Relaxed structures: InAlN2

In InAlN2, one N atom in 18 (next to 3 Al and 1 In) was replaced by O or P. All runs used one cell of 36 atoms, in which the atoms and the lattice relaxed.

O substituting for N (next to 3 Al and 1 In) in InAlN2 (P3m1), 1 in 18, relaxed in PBEsol (VASP):
{"group": "R3m", "cell": {"a": 9.929, "c": 16.448}, "sites": [["Al", "9b", 0.1039, 0.552, 0.6696], ["Al", "9b", 0.1107, 0.5553, 0.3342], ["Al", "9b", 0.1109, 0.2218, 0.335], ["In", "3a", 0, 0, 0.1689], ["In", "3a", 0, 0, 0.5016], ["In", "3a", 0, 0, 0.8299], ["In", "18c", 0.0004, 0.3335, 0.5017], ["N", "3a", 0, 0, 0.3015], ["N", "3a", 0, 0, 0.6348], ["N", "9b", 0.109, 0.5545, 0.4478], ["N", "9b", 0.1109, 0.2217, 0.1155], ["N", "9b", 0.1111, 0.2221, 0.4486], ["N", "18c", 0.0003, 0.3328, 0.968], ["O", "3a", 0, 0, 0.973]]}

P substituting for N (next to 3 Al and 1 In) in InAlN2 (P3m1), 1 in 18, relaxed in PBEsol (VASP):
{"group": "R3m", "cell": {"a": 10.047, "c": 16.474}, "sites": [["Al", "9b", 0.0814, 0.5407, 0.6731], ["Al", "9b", 0.1069, 0.5535, 0.3327], ["Al", "9b", 0.1109, 0.2218, 0.3355], ["In", "3a", 0, 0, 0.1647], ["In", "3a", 0, 0, 0.5016], ["In", "3a", 0, 0, 0.8149], ["In", "18c", 0.0001, 0.3308, 0.8365], ["N", "3a", 0, 0, 0.3014], ["N", "3a", 0, 0, 0.6353], ["N", "9b", 0.1025, 0.5512, 0.445], ["N", "9b", 0.1053, 0.5526, 0.786], ["N", "9b", 0.1106, 0.5553, 0.1172], ["N", "18c", 0.0025, 0.3407, 0.9688], ["P", "3a", 0, 0, 0.9618]]}
